Relaxed structures: SnGeSSe

In SnGeSSe, every Sn atom was replaced by Mn, Cu or Pb. Each began in the structure of SnGeSSe, and the atoms and the lattice relaxed within its symmetry.

PbGeSSe (Pmn21), held on the lattice of SnGeSSe, relaxed in rev-vdW-DF2 (VASP):
{"group": "Pmn2_1", "cell": {"a": 3.947, "b": 11.219, "c": 4.347}, "sites": [["Ge", "2a", 0, 0.6234, 0.1271], ["Pb", "2a", 0, 0.132, 0.4095], ["S", "2a", 0, 0.8885, 0.4471], ["Se", "2a", 0, 0.3973, 0.0163]]}
